Tetragonal Au5Zn4Si from first principles

Au5Zn4Si was derived from Au5Zn4Ge (P4/mmm) by replacing Ge by Si.

Structure relaxed by r2SCAN in our DFT code. Relaxed separately: PBEsol (our DFT code) and the machine-learned potential PET-OMat-S.

Computing times, on virtual CPUs of a shared AMD EPYC server
Method | k-points | One run
r2SCAN (our DFT code) | 10×10×2 | 64 s on 1 CPU
r2SCAN (GPAW) | 10×10×2 | not given
PBEsol (our DFT code) | 10×10×2 | 44 s on 1 CPU
LAK (VASP) | 10×10×2 | not given
HSE06 (our DFT code) | 10×10×2 | 39 s on 6 CPUs
PET-OMat-S | n/a | under 1 s on 1 CPU
One run is the wall time to compute the 10-atom cell from scratch, at fixed geometry with those k-points, plus any analysis of its bands, orbitals and charges, which differs between methods.

A machine-learned potential finds that this structure, once disturbed, distorts and gains at least 50 meV per atom. The density of states is a broadened average over interpolated bands, and can be 20% or more from the value at the Fermi level itself.

The crystal is tetragonal (P4/mmm). Its primitive cell in extended XYZ format, in Å:
10
Lattice="3.2957 0 0 0 3.2957 0 0 0 14.5971" pbc="T T T"
Zn 1.648 1.648 1.446
Zn 1.648 1.648 13.151
Zn 1.648 1.648 4.349
Zn 1.648 1.648 10.248
Si 1.648 1.648 7.299
Au 0 0 0
Au 0 0 2.91
Au 0 0 11.687
Au 0 0 5.823
Au 0 0 8.774

Property | Method and value
Formation energy (eV/atom) | r2SCAN gives −0.083, PBEsol gives −0.131, PET-OMat-S gives −0.108
Volume per atom (Å³) | r2SCAN gives 15.86, PBEsol gives 15.53, PET-OMat-S gives 16.36
Bulk modulus (GPa) | PBEsol gives 137
Density of states at E_F (states/eV per atom) | r2SCAN gives 0.24, PBEsol gives 0.25
Shear modulus (GPa) | PBEsol gives 25

It has no band gap in r2SCAN. It has none in HSE06 either.

At 0 K, PBEsol finds no imaginary vibration at the zone centre, though PET-OMat-S finds almost no stiffness against one strain.